Relaxed structures: Mg2Cd3HgTe6

In Mg2Cd3HgTe6, one Mg atom in 8 was replaced by Be, In or Bi. All runs used one cell of 48 atoms, in which the atoms and the lattice relaxed.

Mg2Cd3HgTe6 (P-4m2), relaxed in r2SCAN+rVV10:
{"group": "P-4m2", "cell": {"a": 4.619, "c": 19.262}, "sites": [["Cd", "1a", 0, 0, 0], ["Cd", "2e", 0, 0, 0.3314], ["Hg", "1c", 0.5, 0.5, 0.5], ["Mg", "2f", 0.5, 0.5, 0.1657], ["Te", "2g", 0, 0.5, 0.2466], ["Te", "2g", 0, 0.5, 0.5847], ["Te", "2g", 0, 0.5, 0.9152]]}

Be substituting for Mg in Mg2Cd3HgTe6 (P-4m2), 1 in 8, relaxed in r2SCAN:
48
Lattice="0 -9.2366 0 -9.2358 0 0 -4.6179 4.6183 -19.2884" pbc="T T T"
Cd -13.805 0.052 -19.205
Cd -9.284 0.052 -19.205
Cd -13.805 4.567 -19.205
Cd -9.284 4.567 -19.205
Te -9.243 -2.309 -17.633
Te -4.61 -2.309 -17.633
Te -9.435 2.309 -17.474
Te -4.419 2.309 -17.474
Mg -11.545 -2.309 -16.08
Mg -6.927 -2.309 -16.095
Be -11.545 2.309 -16.099
Mg -6.927 2.309 -16.105
Te -11.545 -4.821 -14.719
Te -11.545 0.203 -14.719
Te -6.927 -4.624 -14.554
Te -6.927 0.006 -14.554
Cd -9.289 -4.672 -12.984
Cd -4.564 -4.672 -12.984
Cd -9.289 0.054 -12.984
Cd -4.564 0.054 -12.984
Te -9.281 -2.309 -11.4
Te -4.573 -2.309 -11.4
Te -9.23 2.309 -11.288
Te -4.624 2.309 -11.288
Hg -6.927 -2.309 -9.797
Hg -11.545 -2.309 -9.673
Hg -11.545 2.309 -9.66
Hg -6.927 -6.927 -9.613
Te -6.927 -4.578 -8.038
Te -2.309 -4.613 -8.019
Te -6.927 -0.041 -8.038
Te -2.309 -0.006 -8.019
Cd -9.233 -4.618 -6.387
Cd -4.621 -4.618 -6.387
Cd -9.233 0 -6.387
Cd -4.621 0 -6.387
Te -9.257 -6.927 -4.726
Te -4.597 -6.927 -4.726
Te -9.248 -2.309 -4.735
Te -4.606 -2.309 -4.735
Mg -6.927 -6.927 -3.185
Mg -6.927 -2.309 -3.19
Mg -2.309 -6.927 -3.089
Mg -2.309 -2.309 -3.143
Te -6.927 -4.613 -1.623
Te -6.927 -0.005 -1.623
Te -2.309 -4.586 -1.522
Te -2.309 -0.032 -1.522

Be substituting for Mg in Mg2Cd3HgTe6 (P-4m2), 1 in 8, relaxed in PBEsol:
48
Lattice="0 -9.1774 0 -9.1765 0 0 -4.5883 4.5887 -19.0456" pbc="T T T"
Cd -13.713 0.055 -18.955
Cd -9.228 0.055 -18.955
Cd -13.713 4.534 -18.955
Cd -9.228 4.534 -18.955
Te -9.188 -2.294 -17.417
Te -4.577 -2.294 -17.417
Te -9.389 2.294 -17.248
Te -4.376 2.294 -17.248
Mg -11.471 -2.294 -15.859
Mg -6.882 -2.294 -15.888
Be -11.471 2.294 -15.889
Mg -6.882 2.294 -15.908
Te -11.471 -4.804 -14.526
Te -11.471 0.215 -14.526
Te -6.882 -4.597 -14.353
Te -6.882 0.008 -14.353
Cd -9.232 -4.642 -12.816
Cd -4.533 -4.642 -12.816
Cd -9.232 0.053 -12.816
Cd -4.533 0.053 -12.816
Te -9.218 -2.294 -11.258
Te -4.547 -2.294 -11.258
Te -9.174 2.294 -11.144
Te -4.591 2.294 -11.144
Hg -6.882 -2.294 -9.668
Hg -11.471 -2.294 -9.564
Hg -6.882 -6.883 -9.505
Hg -11.471 2.294 -9.534
Te -6.882 -4.552 -7.944
Te -2.294 -4.58 -7.926
Te -6.882 -0.037 -7.944
Te -2.294 -0.009 -7.926
Cd -9.174 -4.589 -6.32
Cd -4.591 -4.589 -6.32
Cd -9.174 0 -6.32
Cd -4.591 0 -6.32
Te -9.203 -6.883 -4.687
Te -4.562 -6.883 -4.687
Te -9.189 -2.294 -4.698
Te -4.575 -2.294 -4.698
Mg -6.882 -6.883 -3.154
Mg -6.882 -2.294 -3.156
Mg -2.294 -2.294 -3.105
Mg -2.294 -6.883 -3.042
Te -6.882 -4.584 -1.593
Te -6.882 -0.004 -1.593
Te -2.294 -4.553 -1.48
Te -2.294 -0.036 -1.48

Be substituting for Mg in Mg2Cd3HgTe6 (P-4m2), 1 in 8, relaxed in r2SCAN+rVV10:
48
Lattice="0 -9.1909 0 -9.1899 0 0 -4.5949 4.5954 -19.1496" pbc="T T T"
Cd -13.735 0.052 -19.065
Cd -9.239 0.052 -19.065
Cd -13.735 4.543 -19.065
Cd -9.239 4.543 -19.065
Te -9.2 -2.298 -17.503
Te -4.585 -2.298 -17.503
Te -9.389 2.298 -17.346
Te -4.395 2.298 -17.346
Mg -11.487 -2.298 -15.951
Mg -6.892 -2.298 -15.976
Be -11.487 2.298 -15.981
Mg -6.892 2.298 -15.994
Te -11.487 -4.8 -14.61
Te -11.487 0.205 -14.61
Te -6.892 -4.603 -14.444
Te -6.892 0.007 -14.444
Cd -9.245 -4.652 -12.887
Cd -4.54 -4.652 -12.887
Cd -9.245 0.056 -12.887
Cd -4.54 0.056 -12.887
Te -9.242 -2.298 -11.32
Te -4.543 -2.298 -11.32
Te -9.178 2.298 -11.2
Te -4.607 2.298 -11.2
Hg -6.892 -2.298 -9.749
Hg -11.487 -2.298 -9.594
Hg -11.487 2.298 -9.598
Hg -6.892 -6.893 -9.528
Te -2.297 -4.593 -7.964
Te -6.892 -4.545 -7.986
Te -6.892 -0.05 -7.986
Te -2.297 -0.003 -7.964
Cd -9.186 -4.595 -6.347
Cd -4.599 -4.595 -6.347
Cd -9.186 -0.001 -6.347
Cd -4.599 -0.001 -6.347
Te -9.213 -6.893 -4.698
Te -4.572 -6.893 -4.698
Te -9.203 -2.298 -4.706
Te -4.582 -2.298 -4.706
Mg -6.892 -6.893 -3.167
Mg -6.892 -2.298 -3.171
Mg -2.297 -6.893 -3.066
Mg -2.297 -2.298 -3.121
Te -6.892 -4.591 -1.614
Te -6.892 -0.004 -1.614
Te -2.297 -4.564 -1.507
Te -2.297 -0.032 -1.507

In substituting for Mg in Mg2Cd3HgTe6 (P-4m2), 1 in 8, relaxed in r2SCAN:
48
Lattice="0 -9.3153 0 -9.3169 0 0 -4.6585 4.6576 -19.4635" pbc="T T T"
Te -9.252 2.329 -17.866
Te -4.723 2.329 -17.866
Te -9.309 -2.329 -17.826
Te -4.666 -2.329 -17.826
Mg -11.646 -2.329 -16.3
Mg -6.988 -2.329 -16.25
In -11.646 2.329 -16.228
Mg -6.988 2.329 -16.194
Te -6.988 -4.647 -14.683
Te -6.988 -0.011 -14.683
Te -11.646 -4.583 -14.625
Te -11.646 -0.075 -14.625
Cd -9.275 -4.66 -12.979
Cd -4.7 -4.66 -12.979
Cd -9.275 0.002 -12.979
Cd -4.7 0.002 -12.979
Te -9.315 -2.329 -11.375
Te -4.66 -2.329 -11.375
Te -9.318 2.329 -11.379
Te -4.657 2.329 -11.379
Hg -6.988 -6.986 -9.72
Hg -2.329 -6.986 -9.703
Hg -6.988 -2.329 -9.706
Hg -2.329 -2.329 -9.707
Te -6.988 -4.663 -8.066
Te -2.329 -4.653 -8.066
Te -6.988 0.005 -8.066
Te -2.329 -0.005 -8.066
Cd -9.317 -4.655 -6.442
Cd -4.659 -4.655 -6.442
Cd -9.317 -0.003 -6.442
Cd -4.659 -0.003 -6.442
Te -9.314 -6.986 -4.791
Te -4.661 -6.986 -4.791
Te -9.315 -2.329 -4.784
Te -4.661 -2.329 -4.784
Mg -2.329 -6.986 -3.251
Mg -6.988 -6.986 -3.239
Mg -6.988 -2.329 -3.236
Mg -2.329 -2.329 -3.24
Te -6.988 -4.657 -1.657
Te -2.329 -4.661 -1.666
Te -6.988 0 -1.657
Te -2.329 0.003 -1.666
Cd -9.319 -9.282 -0.043
Cd -4.657 -9.282 -0.043
Cd -9.319 -4.691 -0.043
Cd -4.657 -4.691 -0.043

In substituting for Mg in Mg2Cd3HgTe6 (P-4m2), 1 in 8, relaxed in PBEsol:
48
Lattice="0 -9.2483 0 -9.2518 0 0 -4.6259 4.6241 -19.2513" pbc="T T T"
Te -9.192 2.312 -17.677
Te -4.686 2.312 -17.677
Te -9.244 -2.312 -17.639
Te -4.633 -2.312 -17.639
Mg -11.565 -2.312 -16.114
Mg -6.939 -2.312 -16.066
In -11.565 2.312 -16.045
Mg -6.939 2.312 -16.009
Te -6.939 -4.612 -14.496
Te -6.939 -0.012 -14.496
Te -11.565 -4.555 -14.441
Te -11.565 -0.069 -14.441
Cd -9.214 -4.63 -12.827
Cd -4.664 -4.63 -12.827
Cd -9.214 0.006 -12.827
Cd -4.664 0.006 -12.827
Te -9.254 -2.312 -11.249
Te -4.624 -2.312 -11.249
Te -9.252 2.312 -11.242
Te -4.626 2.312 -11.242
Hg -6.939 -6.936 -9.606
Hg -2.313 -6.936 -9.6
Hg -6.939 -2.312 -9.611
Hg -2.313 -2.312 -9.606
Te -6.939 -4.626 -7.987
Te -2.313 -4.619 -7.988
Te -6.939 0.002 -7.987
Te -2.313 -0.005 -7.988
Cd -9.252 -4.622 -6.386
Cd -4.626 -4.622 -6.386
Cd -9.252 -0.002 -6.386
Cd -4.626 -0.002 -6.386
Te -9.25 -6.936 -4.765
Te -4.628 -6.936 -4.765
Te -9.251 -2.312 -4.758
Te -4.627 -2.312 -4.758
Mg -6.939 -6.936 -3.212
Mg -2.313 -6.936 -3.217
Mg -6.939 -2.312 -3.209
Mg -2.313 -2.312 -3.209
Te -6.939 -4.623 -1.632
Te -2.313 -4.626 -1.634
Te -6.939 -0.001 -1.632
Te -2.313 0.002 -1.634
Cd -9.251 -9.218 -0.039
Cd -4.627 -9.218 -0.039
Cd -9.251 -4.654 -0.039
Cd -4.627 -4.654 -0.039

In substituting for Mg in Mg2Cd3HgTe6 (P-4m2), 1 in 8, relaxed in r2SCAN+rVV10:
48
Lattice="0 -9.2678 0 -9.2699 0 0 -4.635 4.6339 -19.3214" pbc="T T T"
Te -9.262 -2.317 -17.694
Te -4.643 -2.317 -17.694
Te -9.205 2.317 -17.734
Te -4.7 2.317 -17.734
Mg -11.587 -2.317 -16.179
Mg -6.952 -2.317 -16.128
In -11.587 2.317 -16.106
Mg -6.952 2.317 -16.071
Te -6.952 -4.623 -14.57
Te -6.952 -0.011 -14.57
Te -11.587 -4.559 -14.512
Te -11.587 -0.075 -14.512
Cd -9.23 -4.637 -12.88
Cd -4.675 -4.637 -12.88
Cd -9.23 0.003 -12.88
Cd -4.675 0.003 -12.88
Te -9.268 -2.317 -11.29
Te -4.637 -2.317 -11.29
Te -9.273 2.317 -11.291
Te -4.632 2.317 -11.291
Hg -6.952 -6.951 -9.651
Hg -2.317 -6.951 -9.63
Hg -6.952 -2.317 -9.637
Hg -2.317 -2.317 -9.641
Te -6.952 -4.639 -8.012
Te -2.317 -4.628 -8.011
Te -6.952 0.005 -8.012
Te -2.317 -0.006 -8.011
Cd -9.269 -4.631 -6.401
Cd -4.636 -4.631 -6.401
Cd -9.269 -0.003 -6.401
Cd -4.636 -0.003 -6.401
Te -9.267 -6.951 -4.762
Te -4.638 -6.951 -4.762
Te -9.268 -2.317 -4.754
Te -4.637 -2.317 -4.754
Mg -6.952 -6.951 -3.218
Mg -2.317 -6.951 -3.23
Mg -6.952 -2.317 -3.215
Mg -2.317 -2.317 -3.218
Te -2.317 -4.637 -1.654
Te -2.317 0.003 -1.654
Te -6.952 -4.633 -1.645
Te -6.952 -0.001 -1.645
Cd -9.271 -9.236 -0.041
Cd -4.634 -9.236 -0.041
Cd -9.271 -4.666 -0.041
Cd -4.634 -4.666 -0.041

Bi substituting for Mg in Mg2Cd3HgTe6 (P-4m2), 1 in 8, relaxed in r2SCAN:
48
Lattice="0 -9.365 0 -9.368 0 0 -4.684 4.6825 -19.3796" pbc="T T T"
Te -9.337 -2.341 -17.781
Te -4.715 -2.341 -17.781
Te -9.136 2.341 -17.84
Te -4.916 2.341 -17.84
Mg -11.71 -2.341 -16.315
Mg -7.026 -2.341 -16.177
Bi -11.71 2.341 -16.181
Mg -7.026 2.341 -16.031
Te -7.026 -4.649 -14.581
Te -7.026 -0.033 -14.581
Te -11.71 -4.457 -14.518
Te -11.71 -0.226 -14.518
Cd -9.331 -4.651 -12.896
Cd -4.721 -4.651 -12.896
Cd -9.331 -0.031 -12.896
Cd -4.721 -0.031 -12.896
Te -9.362 -2.341 -11.264
Te -4.69 -2.341 -11.264
Te -9.388 2.341 -11.348
Te -4.664 2.341 -11.348
Hg -2.342 -7.024 -9.657
Hg -7.026 2.341 -9.73
Hg -7.026 -2.341 -9.606
Hg -2.342 -2.341 -9.623
Te -7.026 -4.711 -8.039
Te -2.342 -4.692 -8.013
Te -7.026 0.028 -8.039
Te -2.342 0.009 -8.013
Cd -9.357 -4.688 -6.414
Cd -4.695 -4.688 -6.414
Cd -9.357 0.006 -6.414
Cd -4.695 0.006 -6.414
Te -9.346 -7.024 -4.767
Te -4.706 -7.024 -4.767
Te -9.353 -2.341 -4.779
Te -4.699 -2.341 -4.779
Mg -2.342 -7.024 -3.276
Mg -2.342 -2.341 -3.267
Mg -7.026 -7.024 -3.195
Mg -7.026 -2.341 -3.22
Te -2.342 -4.689 -1.719
Te -2.342 0.006 -1.719
Te -7.026 -4.671 -1.632
Te -7.026 -0.011 -1.632
Cd -4.652 -9.332 -0.069
Cd -0.032 -9.332 -0.069
Cd -4.652 -4.716 -0.069
Cd -0.032 -4.716 -0.069

Bi substituting for Mg in Mg2Cd3HgTe6 (P-4m2), 1 in 8, relaxed in PBEsol:
48
Lattice="0 -9.2935 0 -9.2954 0 0 -4.6477 4.6467 -19.18" pbc="T T T"
Te -9.066 2.323 -17.66
Te -4.877 2.323 -17.66
Te -9.26 -2.323 -17.61
Te -4.683 -2.323 -17.61
Mg -11.619 -2.323 -16.151
Mg -6.972 -2.323 -16.003
Bi -11.619 2.323 -16.007
Mg -6.972 2.323 -15.845
Te -6.972 -4.609 -14.4
Te -6.972 -0.037 -14.4
Te -11.619 -4.424 -14.346
Te -11.619 -0.223 -14.346
Cd -9.264 -4.62 -12.753
Cd -4.679 -4.62 -12.753
Cd -9.264 -0.026 -12.753
Cd -4.679 -0.026 -12.753
Te -9.313 2.323 -11.218
Te -4.63 2.323 -11.218
Te -9.297 -2.323 -11.144
Te -4.646 -2.323 -11.144
Hg -2.324 -6.97 -9.561
Hg -6.972 2.323 -9.62
Hg -6.972 -2.323 -9.525
Hg -2.324 -2.323 -9.52
Te -6.972 -4.67 -7.967
Te -6.972 0.023 -7.967
Te -2.324 -4.658 -7.938
Te -2.324 0.011 -7.938
Cd -9.283 -4.653 -6.362
Cd -4.66 -4.653 -6.362
Cd -9.283 0.007 -6.362
Cd -4.66 0.007 -6.362
Te -9.281 -2.323 -4.759
Te -4.662 -2.323 -4.759
Te -9.272 -6.97 -4.742
Te -4.671 -6.97 -4.742
Mg -6.972 -6.97 -3.164
Mg -2.324 -6.97 -3.247
Mg -6.972 -2.323 -3.196
Mg -2.324 -2.323 -3.242
Te -2.324 -4.65 -1.69
Te -2.324 0.003 -1.69
Te -6.972 -4.633 -1.607
Te -6.972 -0.014 -1.607
Cd -4.618 -9.265 -0.065
Cd -0.03 -9.265 -0.065
Cd -4.618 -4.675 -0.065
Cd -0.03 -4.675 -0.065

Bi substituting for Mg in Mg2Cd3HgTe6 (P-4m2), 1 in 8, relaxed in r2SCAN+rVV10:
48
Lattice="0 -9.3202 0 -9.3218 0 0 -4.6609 4.6601 -19.2279" pbc="T T T"
Te -9.085 2.33 -17.694
Te -4.897 2.33 -17.694
Te -9.284 -2.33 -17.647
Te -4.698 -2.33 -17.647
Mg -11.652 -2.33 -16.207
Mg -6.991 -2.33 -16.046
Bi -11.652 2.33 -16.042
Mg -6.991 2.33 -15.885
Te -6.991 -4.622 -14.456
Te -6.991 -0.038 -14.456
Te -11.652 -4.423 -14.399
Te -11.652 -0.238 -14.399
Cd -9.29 -4.625 -12.791
Cd -4.693 -4.625 -12.791
Cd -9.29 -0.035 -12.791
Cd -4.693 -0.035 -12.791
Te -9.351 2.33 -11.263
Te -4.631 2.33 -11.263
Te -9.313 -2.33 -11.164
Te -4.67 -2.33 -11.164
Hg -6.991 2.33 -9.68
Hg -2.33 -6.99 -9.574
Hg -6.991 -2.33 -9.514
Hg -2.33 -2.33 -9.549
Te -6.991 -4.699 -7.984
Te -2.33 -4.669 -7.951
Te -6.991 0.039 -7.984
Te -2.33 0.009 -7.951
Cd -9.308 -4.669 -6.369
Cd -4.675 -4.669 -6.369
Cd -9.308 0.009 -6.369
Cd -4.675 0.009 -6.369
Te -9.304 -2.33 -4.753
Te -4.678 -2.33 -4.753
Te -9.297 -6.99 -4.731
Te -4.685 -6.99 -4.731
Mg -2.33 -6.99 -3.254
Mg -2.33 -2.33 -3.253
Mg -6.991 -6.99 -3.163
Mg -6.991 -2.33 -3.198
Te -2.33 -4.663 -1.711
Te -2.33 0.003 -1.711
Te -6.991 -4.645 -1.616
Te -6.991 -0.015 -1.616
Cd -4.626 -9.294 -0.067
Cd -0.035 -9.294 -0.067
Cd -4.626 -4.687 -0.067
Cd -0.035 -4.687 -0.067
